Computed properties of Mo2CuAl9 (P312)

The starting structure is that of MoAl5 (P6_322), with 1/10 of the Al replaced by Cu in one ordered arrangement.

r2SCAN: meta-GGA DFT (our DFT code), gave the structure
HSE06: hybrid DFT (our DFT code), relaxed for itself
PBEsol: plane-wave DFT (our DFT code), relaxed for itself
PET-MAD-S 1.6: machine-learned potential, relaxed for itself

Computing times, on virtual CPUs of a shared AMD EPYC server
Method | k-points | One run
r2SCAN (our DFT code) | 8×8×4 | 63 s on 1 CPU
PBEsol (our DFT code) | 8×8×4 | 34 s on 1 CPU
MS-PBEl (VASP) | 8×8×4 | not given
r2SCAN+SOC (our DFT code) | 8×8×4 | 91 s on 2 CPUs
HSE06 (our DFT code) | 8×8×4 | 2 min on 6 CPUs
PET-MAD-S 1.6 | n/a | under 1 s on 1 CPU
One run is the wall time to compute the 12-atom cell from scratch, at fixed geometry with those k-points, plus any analysis of its bands, orbitals and charges, which differs between methods.

HSE06 tends to make a metal's bands too wide and its moments too large, so a GGA is often nearer to measurement. The density of states is a broadened average over interpolated bands, and can be 20% or more from the value at the Fermi level itself.

The crystal is trigonal, P312 (No. 149), with a = 4.863 Å, c = 8.714 Å. Its sites are Al 6l (0.0086, 0.3405, 0.256), 1b (0, 0, 1/2), 1e (2/3, 1/3, 0), 1a (0, 0, 0); Cu 1d (1/3, 2/3, 1/2); Mo 1c (1/3, 2/3, 0), 1f (2/3, 1/3, 1/2).

Property | r2SCAN | HSE06 | PBEsol | PET-MAD-S 1.6
Formation energy (eV/atom) | −0.195 | −0.192 | −0.174 | −0.207
Volume per atom (Å³) | 14.87 | 14.95 | 14.86 | 14.86
Bulk modulus (GPa) | n/a | n/a | 129 | 115
Density of states within 0.4 eV of E_F (states/eV per atom) | 0.45 | 0.40 | 0.48 | n/a
Shear modulus (GPa) | n/a | n/a | 39 | 68
Highest phonon at Γ (cm⁻¹) | n/a | n/a | 392 | 392

It has no band gap in r2SCAN. It has none in HSE06 either.

At 0 K, r2SCAN finds no imaginary vibration in a supercell of 216 atoms.